Orthorhombic VNb2TaO8 from first principles

The starting structure is that of NbO2 (P4_2/mnm), with 1/4 of the Nb replaced by Ta and 1/4 of the Nb replaced by V in one ordered arrangement.

Method
Structure relaxed by PBE in the program VASP. Relaxed separately: the machine-learned potential MACE-MPA-0 and LAK (VASP).

Computing times, on virtual CPUs of a shared server
Method | k-points | One run
PBE (VASP) | 7×7×5 | 3.4 min on 6 CPUs
LAK (VASP) | 7×7×5 | 4.2 min on 16 CPUs
HSE03 (VASP) | 4×4×3 | 21 min on 16 CPUs
MACE-MPA-0 | n/a | under 1 s on 1 CPU
One run is the wall time to compute the 12-atom cell from scratch, at fixed geometry with those k-points, plus any analysis of its bands, orbitals and charges, which differs between methods.

The density of states is a broadened average over interpolated bands, and can be 20% or more from the value at the Fermi level itself. The spins were started parallel, and another order may lie lower.

Structure
data_VNb2TaO8
_symmetry_space_group_name_H-M 'Cmmm'
_symmetry_Int_Tables_number 65
_cell_length_a 6.775
_cell_length_b 6.844
_cell_length_c 6.026
_cell_angle_alpha 90
_cell_angle_beta 90
_cell_angle_gamma 90
loop_
_atom_site_label
_atom_site_fract_x
_atom_site_fract_y
_atom_site_fract_z
O1 0.2983 0 0.2567
O2 0 0.2094 0
O3 0 0.2041 0.5
V1 0 0.5 0
Nb1 0 0 0.2358
Ta1 0 0.5 0.5

Stability
At 0 K, MACE-MPA-0 finds it unstable, with imaginary vibration in a supercell of 48 atoms (down to 79i cm⁻¹).

Properties
Formation energy (eV/atom): PBE gives −2.600
Spin moment per atom (μB): PBE gives 0.28, LAK gives 0.33
Volume per atom (Å³): PBE gives 11.64, MACE-MPA-0 gives 12.00, LAK gives 11.96
Bulk modulus (GPa): MACE-MPA-0 gives 204
Density of states within 0.4 eV of E_F (states/eV per atom): PBE gives 0.39, LAK gives 0.21

It has no band gap in PBE, and the states at the Fermi level are mainly V d and Nb d.